Relaxed structures: BaN2

In BaN2, every N atom was replaced by P or As. Each began in the structure of BaN2, and the atoms and the lattice relaxed within its symmetry.

BaN2 (C2/c), relaxed in AM05 (VASP):
{"group": "C2/c", "cell": {"a": 7.065, "b": 4.373, "c": 7.237, "beta": 104.83}, "sites": [["Ba", "4e", 0, 0.2066, 0.25], ["N", "8f", 0.2022, 0.3545, 0.9542]]}

BaN2 (C2/c), relaxed in MS1 (VASP):
{"group": "C2/c", "cell": {"a": 7.16, "b": 4.424, "c": 7.324, "beta": 104.69}, "sites": [["Ba", "4e", 0, 0.2104, 0.25], ["N", "8f", 0.2027, 0.353, 0.9542]]}

BaP2 (I41/amd), relaxed in PBEsol (our DFT code):
{"group": "I4_1/amd", "origin": 2, "cell": {"a": 3.967, "c": 18.241}, "sites": [["Ba", "4b", 0, 0.25, 0.375], ["P", "8e", 0, 0.25, 0.7791]]}

BaP2 (I41/amd), relaxed in AM05 (VASP):
{"group": "I4_1/amd", "origin": 2, "cell": {"a": 3.968, "c": 18.313}, "sites": [["Ba", "4a", 0, 0.25, 0.875], ["P", "8e", 0, 0.25, 0.2788]]}

BaP2 (I41/amd), relaxed in HSE06 (our DFT code):
{"group": "I4_1/amd", "origin": 2, "cell": {"a": 3.987, "c": 18.691}, "sites": [["Ba", "4b", 0, 0.25, 0.375], ["P", "8e", 0, 0.25, 0.7781]]}

BaAs2 (C2/c), relaxed in PBEsol (our DFT code):
{"group": "C2/c", "cell": {"a": 7.87, "b": 4.554, "c": 9.209, "beta": 90.05}, "sites": [["As", "8f", 0.166, 0.4911, 0.0183], ["Ba", "4e", 0, 0.0055, 0.75]]}

BaAs2 (C2/c), relaxed in AM05 (VASP):
{"group": "C2/c", "cell": {"a": 7.883, "b": 4.564, "c": 9.25, "beta": 90.01}, "sites": [["As", "8f", 0.1661, 0.49, 0.4818], ["Ba", "4e", 0, 0.0068, 0.75]]}

BaAs2 (C2/c), relaxed in HSE06 (our DFT code):
{"group": "C2/c", "cell": {"a": 8.009, "b": 4.565, "c": 9.401, "beta": 90.87}, "sites": [["As", "8f", 0.1721, 0.4887, 0.4816], ["Ba", "4e", 0, 0.0098, 0.75]]}
